Relaxed structures: Pb4SSe3

One point defect at a time was put into Pb4SSe3: Pb vacancy (site 1 of 3); S interstitial. The perfect cell has 32 atoms. Its lattice was held, and the atoms relaxed.

Pb4SSe3 (Pmm2), relaxed in r2SCAN+rVV10:
{"group": "Pmm2", "cell": {"a": 4.303, "b": 8.608, "c": 6.118}, "sites": [["Pb", "1a", 0, 0, 0.7392], ["Pb", "1b", 0, 0.5, 0.7475], ["Pb", "2h", 0.5, 0.2425, 0.2486], ["S", "1a", 0, 0, 0.26], ["Se", "1b", 0, 0.5, 0.2523], ["Se", "2h", 0.5, 0.2493, 0.7519]]}

Pb4SSe3 (Pmm2), relaxed in rVV10:
{"group": "Pmm2", "cell": {"a": 4.37, "b": 8.744, "c": 6.221}, "sites": [["Pb", "1a", 0, 0, 0.7421], ["Pb", "1b", 0, 0.5, 0.748], ["Pb", "2h", 0.5, 0.242, 0.2485], ["S", "1a", 0, 0, 0.2563], ["Se", "1b", 0, 0.5, 0.2521], ["Se", "2h", 0.5, 0.2491, 0.7523]]}

A neutral Pb vacancy (site 1 of 3) in Pb4SSe3 (Pmm2), 32-atom cell, spin-polarized, relaxed in r2SCAN+rVV10:
31
Lattice="-8.605 0 -6.1182 8.605 0 -6.1182 0 -8.608 -6.1182" pbc="T T T"
Pb 0.028 -8.573 -16.642
S -4.303 -8.606 -13.885
Pb -2.074 -6.533 -13.757
Se -0.013 -4.283 -13.779
Pb 0.031 -8.57 -10.677
Pb 4.271 -8.57 -10.677
Se -6.454 -6.456 -10.72
Se 2.151 -6.45 -10.717
Se -2.151 -6.447 -10.726
Se 6.454 -6.447 -10.726
Pb 0.045 -4.341 -10.724
Pb 4.257 -4.341 -10.724
Se -2.151 -2.14 -10.725
Se 2.151 -2.136 -10.724
Pb -4.347 -4.344 -10.645
Pb -4.331 -8.573 -10.523
S 0 -8.606 -7.767
Pb 2.151 -6.526 -7.653
Se -4.29 -4.283 -7.661
Se 0.005 -4.287 -7.665
Se 4.298 -4.287 -7.665
S -0.082 -0.058 -7.717
S 4.385 -0.058 -7.717
Pb -2.229 -6.533 -7.638
Pb -6.454 -2.139 -7.64
Pb -2.181 -2.113 -7.647
Pb 6.483 -2.113 -7.647
Pb 2.151 -1.983 -7.633
Se -2.151 -2.14 -4.607
Se 2.151 -2.139 -4.607
Pb 0.045 -4.344 -4.527

A neutral Pb vacancy (site 1 of 3) in Pb4SSe3 (Pmm2), 32-atom cell, spin-polarized, relaxed in rVV10:
31
Lattice="-8.7408 0 -6.2207 8.7408 0 -6.2207 0 -8.7435 -6.2207" pbc="T T T"
Pb 0.023 -8.711 -16.927
S -4.37 -8.736 -14.104
Pb -2.118 -6.64 -13.985
Se 0.008 -4.365 -14.01
Pb 0.027 -8.707 -10.859
Pb 4.344 -8.707 -10.859
Se -6.556 -6.556 -10.904
Se -2.187 -6.549 -10.911
Se 2.185 -6.548 -10.916
Se 6.558 -6.549 -10.911
Pb 0.045 -4.406 -10.897
Pb 4.326 -4.406 -10.897
Se -2.185 -2.171 -10.908
Se 2.185 -2.166 -10.91
Pb -4.412 -4.406 -10.827
Pb -4.393 -8.711 -10.706
S 0 -8.736 -7.883
Pb -2.253 -6.64 -7.764
Pb 2.185 -6.634 -7.781
Se -4.379 -4.365 -7.789
Se 0.003 -4.353 -7.792
Se 4.368 -4.353 -7.792
Pb -6.556 -2.158 -7.766
Pb -2.225 -2.146 -7.773
Pb 6.596 -2.146 -7.773
Pb 2.185 -2.011 -7.759
S -0.092 -0.067 -7.836
S 4.462 -0.067 -7.836
Se -2.185 -2.171 -4.688
Se 2.185 -2.17 -4.69
Pb 0.042 -4.406 -4.607

A neutral S interstitial in Pb4SSe3 (Pmm2), 32-atom cell, relaxed in r2SCAN+rVV10:
33
Lattice="-8.605 0 -6.1182 8.605 0 -6.1182 0 -8.608 -6.1182" pbc="T T T"
Pb 2.241 -6.368 -13.8
Se -0.003 -4.33 -13.776
Pb -2.246 -6.37 -13.729
Pb 0.077 0 -10.975
Se -6.453 -6.47 -10.724
Se -2.141 -6.47 -10.705
Se 2.181 -6.43 -10.687
Se 6.424 -6.44 -10.741
Pb -4.302 -4.276 -10.708
Pb 0 -4.3 -10.699
Pb 4.304 -4.332 -10.708
Se -2.181 -2.168 -10.741
Se 2.152 -2.138 -10.724
S -0.749 0 -8.333
Pb 2.177 -6.528 -7.669
Se -4.303 -4.306 -7.655
Se -0.003 -4.278 -7.658
Se 4.302 -4.302 -7.655
Pb 2.241 -2.24 -7.682
Pb -6.428 -2.08 -7.669
S -4.378 0 -7.697
S 4.376 0 -7.702
Pb -2.182 -6.527 -7.625
Pb -2.246 -2.238 -7.61
Pb 6.424 -2.081 -7.625
S 0.748 0 -6.956
Pb 0 -4.308 -4.581
Se 2.181 -2.178 -4.569
Se -2.141 -2.138 -4.587
Pb -4.297 0 -4.539
Pb 4.297 0 -4.54
Pb -0.075 0 -4.318
S 0.001 0 -1.527
